Zr5GeTa2C2 (I4/mmm)

This crystal was built from Ti3TaN (Pm-3m) by replacing N by C, then replacing Ti by Zr, then replacing 16.7% of the Zr by Ge in an ordered pattern.

We optimised the atoms and lattice with plane-wave r2SCAN, keeping the symmetry. For comparison we relaxed it with the hybrid HSE06 and PBEsol.

Computing times, on virtual CPUs of a shared Intel Xeon server
Method | k-points | One run
r2SCAN | 7×7×7 | 1.9 min on 1 CPU
PBEsol | 7×7×7 | 70 s on 1 CPU
r2SCAN+SOC | 7×7×7 | 2.3 min on 2 CPUs
HISS | 7×7×7 | 86 s on 8 CPUs
HSE06 | 7×7×7 | 80 s on 8 CPUs
One run is the wall time to compute the 10-atom cell from scratch, at fixed geometry with those k-points, plus any analysis of its bands, orbitals and charges, which differs between methods.

A machine-learned potential finds that this structure, once disturbed, distorts and gains at least 17 meV per atom. The formation energy's elemental references include diamond-cubic C. HSE06 tends to make a metal's bands too wide and its moments too large, so a GGA is often nearer to measurement. The density of states is a broadened average over interpolated bands, and can be 20% or more from the value at the Fermi level itself.

Property | r2SCAN | HSE06 | PBEsol
Formation energy (eV/atom) | −0.053 | −0.042 | −0.032
Volume per atom (Å³) | 17.98 | 17.88 | 17.47
Bulk modulus (GPa) | n/a | n/a | 150
Density of states within 0.4 eV of E_F (states/eV per atom) | 0.74 | 0.54 | 0.83

It has no band gap in r2SCAN, and the states at the Fermi level are mainly Zr d and Ta d. It has none in HISS or HSE06 either.

At 0 K, r2SCAN finds no imaginary vibration at the zone centre, though the machine-learned potential PET-MAD-S 1.6 finds it unstable, with imaginary vibration at the zone centre (down to 63i cm⁻¹).

The crystal is tetragonal (I4/mmm). Its primitive cell in JSON:
{"lattice_angstrom": [[4.2529, 0.0, 4.5983], [0.0, 4.5983, 4.5983], [0.0, -4.5983, 4.5983]], "species": ["C", "C", "Ge", "Zr", "Zr", "Zr", "Zr", "Zr", "Ta", "Ta"], "fractional": [[0.496, 0.252, 0.752], [0.504, 0.748, 0.248], [0.0, 0.5, 0.0], [0.0, 0.0, 0.5], [0.5, 0.0, 0.0], [0.5, 0.5, 0.5], [0.5, 0.0, 0.5], [0.5, 0.5, 0.0], [0.0, 0.0, 0.0], [0.0, 0.5, 0.5]]}